Relaxed structures: NiCu5

Films of NiCu5 with (010) faces were cut to different thicknesses. Each has the bulk's composition, and bare surfaces. Indices refer to the conventional cell of the ordered crystal (C2/m). On the cubic axes of the simpler crystal in which Ni and Cu aren't told apart, (010) is of the type {110}. The in-plane lattice was held at the bulk's, and all atoms relaxed.

NiCu5 (C2/m), relaxed in PBEsol (VASP):
{"group": "C2/m", "cell": {"a": 4.338, "b": 7.527, "c": 4.333, "beta": 109.1}, "sites": [["Cu", "2b", 0, 0.5, 0], ["Cu", "4g", 0, 0.1653, 0], ["Cu", "4h", 0, 0.3331, 0.5], ["Ni", "2c", 0, 0, 0.5]]}

The (010) surface of NiCu5 (C2/m), 3.8 Å film, relaxed in PBEsol (VASP):
6
Lattice="4.3328 0 0 -1.4195 4.0997 0 0 0 15.513" pbc="T T F"
Cu 2.166 0 6.557
Cu -0.71 2.05 6.557
Cu 0 0 7.757
Ni 1.457 2.05 7.757
Cu 2.166 0 8.956
Cu -0.71 2.05 8.956

The (010) surface of NiCu5 (C2/m), 7.5 Å film, relaxed in PBEsol (VASP):
12
Lattice="4.3328 0 0 -1.4195 4.0997 0 0 0 19.2769" pbc="T T F"
Cu 2.166 0 6.576
Cu -0.71 2.05 6.577
Cu 0 0 7.71
Ni 1.457 2.05 7.743
Cu 2.166 0 9.015
Cu -0.71 2.05 9.015
Cu 0 0 10.261
Cu 1.457 2.05 10.262
Ni 2.166 0 11.534
Cu -0.71 2.05 11.567
Cu 0 0 12.699
Cu 1.457 2.05 12.701

The (010) surface of NiCu5 (C2/m), 11.3 Å film, relaxed in PBEsol (VASP):
18
Lattice="4.3328 0 0 -1.4195 4.0997 0 0 0 23.0407" pbc="T T F"
Cu 2.166 0 6.571
Cu -0.71 2.05 6.564
Cu 0 0 7.704
Ni 1.457 2.05 7.731
Cu 2.166 0 9.016
Cu -0.71 2.05 9
Cu 0 0 10.266
Cu 1.457 2.05 10.26
Ni 2.166 0 11.52
Cu -0.71 2.05 11.52
Cu 0 0 12.775
Cu 1.457 2.05 12.781
Cu 2.166 0 14.025
Cu -0.71 2.05 14.04
Cu 0 0 15.337
Ni 1.457 2.05 15.31
Cu 2.166 0 16.47
Cu -0.71 2.05 16.477

The (010) surface of NiCu5 (C2/m), 15.1 Å film, relaxed in PBEsol (VASP):
24
Lattice="4.3328 0 0 -1.4195 4.0997 0 0 0 26.8046" pbc="T T F"
Cu 2.166 0 6.579
Cu -0.71 2.05 6.574
Cu 0 0 7.711
Ni 1.457 2.05 7.741
Cu 2.166 0 9.017
Cu -0.71 2.05 9.006
Cu 0 0 10.268
Cu 1.457 2.05 10.267
Ni 2.166 0 11.515
Cu -0.71 2.05 11.519
Cu 0 0 12.767
Cu 1.457 2.05 12.782
Cu 2.166 0 14.022
Cu -0.71 2.05 14.038
Cu 0 0 15.286
Ni 1.457 2.05 15.289
Cu 2.166 0 16.538
Cu -0.71 2.05 16.536
Cu 0 0 17.799
Cu 1.457 2.05 17.787
Ni 2.166 0 19.064
Cu -0.71 2.05 19.093
Cu 0 0 20.231
Cu 1.457 2.05 20.226
